Bi2Ga2STe5 (R3m)

Bi2Ga2STe5 was built from Bi2Sb2STe5 (R3m; itself made from Bi2Te3 by substitution) by replacing Sb by Ga.

r2SCAN+rVV10: meta-GGA DFT, gave the structure
rVV10: plane-wave DFT, relaxed for itself

Computing times, on virtual CPUs of a shared AMD EPYC server
Method | k-points | One run
r2SCAN+rVV10 | 8×8×8 | 2 min on 2 CPUs
rVV10 | 8×8×8 | 2.8 min on 1 CPU
r2SCAN+SOC | 8×8×8 | 2.7 min on 4 CPUs
HSE06 | 8×8×8 | 3.1 min on 16 CPUs
One run is the wall time to compute the 10-atom cell from scratch, at fixed geometry with those k-points, plus any analysis of its bands, orbitals and charges, which differs between methods.

A machine-learned potential finds that this structure, once disturbed, distorts and gains at least 8 meV per atom. The formation energy's elemental references include the S8 molecule. The density of states is a broadened average over interpolated bands, and can be 20% or more from the value at the Fermi level itself.

Trigonal, R3m (No. 160, hexagonal axes), with a = 4.135 Å, c = 60.003 Å
S 3a (0, 0, 0.1078)
Ga 3a (0, 0, 0.7035), 3a (0, 0, 0.1975)
Te 3a (0, 0, 0.6058), 3a (0, 0, 0.0058), 3a (0, 0, 0.8866), 3a (0, 0, 0.4999), 3a (0, 0, 0.3925)
Bi 3a (0, 0, 0.7973), 3a (0, 0, 0.3033)

Property | Method and value
Formation energy (eV/atom) | r2SCAN+rVV10 gives −0.237, rVV10 gives −0.193
Volume per atom (Å³) | r2SCAN+rVV10 gives 29.61, rVV10 gives 30.77
Density of states at E_F (states/eV per atom) | r2SCAN+rVV10 gives 0.13, rVV10 gives 0.32
Highest phonon at Γ (cm⁻¹) | r2SCAN+rVV10 gives 230, rVV10 gives 201

It has no band gap in r2SCAN+rVV10, and the states at the Fermi level are mainly Te p.

At 0 K, r2SCAN+rVV10 finds it unstable, with imaginary vibration at the zone centre (down to 39i cm⁻¹).